CeNiAlGa3 (Cmcm)

CeNiAlGa3 was modelled from CeNiAl4 (Cmcm) by replacing 75% of the Al by Si in an ordered pattern, then replacing Si by Ga.

Method
Structure relaxed by PBEsol in our DFT code. Also run on that structure: MS1 (VASP). Relaxed separately: the hybrid HSE06 (our DFT code) and the machine-learned potential MACE-MPA-0.

Computing times, on virtual CPUs of a shared AMD EPYC server
Method | k-points | One run
PBEsol (our DFT code) | 8×5×8 | 91 s on 1 CPU
MS1 (VASP) | 8×5×8 | not given
r2SCAN (our DFT code) | 8×5×8 | 2.5 min on 1 CPU
HSE06 (our DFT code) | 8×5×8 | 4.3 min on 16 CPUs
MACE-MPA-0 | n/a | under 1 s on 1 CPU
One run is the wall time to compute the 12-atom cell from scratch, at fixed geometry with those k-points, plus any analysis of its bands, orbitals and charges, which differs between methods.

The properties listed below are for a state with no moment on Ni. HSE06 tends to make a metal's bands too wide and its moments too large, so a GGA is often nearer to measurement. MS1 is a meta-GGA “made simple”, with one fitted parameter. The density of states is a broadened average over interpolated bands, and can be 20% or more from the value at the Fermi level itself.

Structure
{"space_group": "Cmcm (No. 63)", "abc_angstrom": [4.086, 15.397, 6.451], "angles": [90, 90, 90], "sites": [["Ga", "4a", 0, 0, 0], ["Al", "4c", 0, 0.4242, 0.25], ["Ga", "8f", 0, 0.1863, 0.552], ["Ni", "4c", 0, 0.2747, 0.25], ["Ce", "4c", 0, 0.6162, 0.25]]}

Properties
Formation energy (eV/atom): PBEsol gives −0.546, HSE06 gives −0.595, MACE-MPA-0 gives −0.545
Volume per atom (Å³): PBEsol gives 16.91, HSE06 gives 17.06, MACE-MPA-0 gives 17.58
Bulk modulus (GPa): MACE-MPA-0 gives 83
Density of states within 0.4 eV of E_F (states/eV per atom): PBEsol gives 1.49, HSE06 gives 0.60, MS1 gives 1.21

It has no band gap in PBEsol, and the states at the Fermi level are mainly Ce f. It has none in HSE06 either.

Stability
At 0 K, MACE-MPA-0 finds no imaginary vibration in a supercell of 48 atoms.